Crystal record: Ti3PtAl4 (Pm)

Ti3PtAl4 was built from Ti3PtSi4 (Pm; itself made from TiSi by substitution) by replacing Si by Al.

The geometry is from PBEsol (VASP, 500 eV cutoff) under symmetry constraints. Values from the machine-learned potential PET-OMAD-S follow a separate relaxation.

Computing times, on virtual CPUs of a shared server
Method | k-points | One run
PBEsol (VASP) | 7×9×6 | 3 min on 2 CPUs
MS2 (VASP) | 7×9×6 | 6 min on 4 CPUs
PET-OMAD-S | n/a | under 1 s on 1 CPU
One run is the wall time to compute the 8-atom cell from scratch, at fixed geometry with those k-points, plus any analysis of its bands, orbitals and charges, which differs between methods.

The cell's proportions changed by 48% as it relaxed. The density of states is a broadened average over interpolated bands, and can be 20% or more from the value at the Fermi level itself.

Formation energy (eV/atom): PBEsol gives −0.507, PET-OMAD-S gives −0.504
Volume per atom (Å³): PBEsol gives 15.30, PET-OMAD-S gives 15.28
Bulk modulus (GPa): PET-OMAD-S gives 124
Density of states at E_F (states/eV per atom): PBEsol gives 0.68

It has no band gap in PBEsol, and the states at the Fermi level are mainly Ti d.

At 0 K, PET-OMAD-S finds no imaginary vibration in a supercell of 64 atoms.

data_Ti3PtAl4
_symmetry_space_group_name_H-M 'Pm'
_symmetry_Int_Tables_number 6
_cell_length_a 5.143
_cell_length_b 4.403
_cell_length_c 5.436
_cell_angle_alpha 90
_cell_angle_beta 96.12
_cell_angle_gamma 90
loop_
_atom_site_label
_atom_site_fract_x
_atom_site_fract_y
_atom_site_fract_z
Al1 0.6063 0.5 0.8799
Al2 0.3963 0 0.0776
Al3 0.897 0 0.3709
Al4 0.1088 0.5 0.664
Ti1 0.6021 0.5 0.3947
Ti2 0.3991 0 0.5778
Ti3 0.8907 0 0.8605
Pt1 0.0997 0.5 0.1746